Relaxed structures: La3ZnIn2

Films of La3ZnIn2 with (110) faces were cut to different thicknesses. Each has the bulk's composition, and bare surfaces. The in-plane lattice was held at the bulk's, and all atoms relaxed.

The (110) surface of La3ZnIn2 (P4/mmm), 5.3 Å film, relaxed in r2SCAN:
12
Lattice="12.0237 0 0 0 5.4221 0 0 0 15.6547" pbc="T T F"
La 4.322 2.711 6.272
La 7.701 2.711 6.272
La 0 2.711 6.385
Zn 6.012 0 6.711
In 2.247 0 6.787
In 9.776 0 6.787
In 2.247 2.711 8.868
Zn 6.012 2.711 8.944
In 9.776 2.711 8.868
La 0 0 9.27
La 4.322 0 9.383
La 7.701 0 9.383

The (110) surface of La3ZnIn2 (P4/mmm), 5.3 Å film, relaxed in PBEsol:
12
Lattice="11.9024 0 0 0 5.3095 0 0 0 15.6547" pbc="T T F"
La 4.266 2.655 6.282
La 7.637 2.655 6.282
La 0 2.655 6.39
In 2.214 0 6.809
Zn 5.951 0 6.774
In 9.689 0 6.809
In 2.214 2.655 8.845
In 9.689 2.655 8.845
Zn 5.951 2.655 8.881
La 0 0 9.264
La 4.266 0 9.373
La 7.637 0 9.373

The (110) surface of La3ZnIn2 (P4/mmm), 8.0 Å film, relaxed in r2SCAN:
18
Lattice="12.0237 0 0 0 5.4221 0 0 0 18.3095" pbc="T T F"
In 2.116 0 6.488
In 9.908 0 6.488
La 0 2.711 6.469
La 4.162 2.711 6.517
La 7.861 2.711 6.517
Zn 6.012 0 6.551
La 0 0 9.155
La 4.219 0 9.155
La 7.804 0 9.155
In 2.107 2.711 9.155
Zn 6.012 2.711 9.155
In 9.916 2.711 9.155
In 2.116 0 11.822
Zn 6.012 0 11.758
In 9.908 0 11.822
La 0 2.711 11.84
La 4.162 2.711 11.792
La 7.861 2.711 11.792

The (110) surface of La3ZnIn2 (P4/mmm), 8.0 Å film, relaxed in PBEsol:
18
Lattice="11.9024 0 0 0 5.3095 0 0 0 18.3095" pbc="T T F"
La 4.152 2.655 6.548
La 7.751 2.655 6.548
In 2.104 0 6.558
Zn 5.951 0 6.584
In 9.799 0 6.558
La 0 2.655 6.589
La 0 0 9.155
La 4.186 0 9.155
La 7.716 0 9.155
In 2.118 2.655 9.155
Zn 5.951 2.655 9.155
In 9.784 2.655 9.155
Zn 5.951 0 11.726
La 0 2.655 11.72
In 2.104 0 11.751
In 9.799 0 11.751
La 4.152 2.655 11.761
La 7.751 2.655 11.761
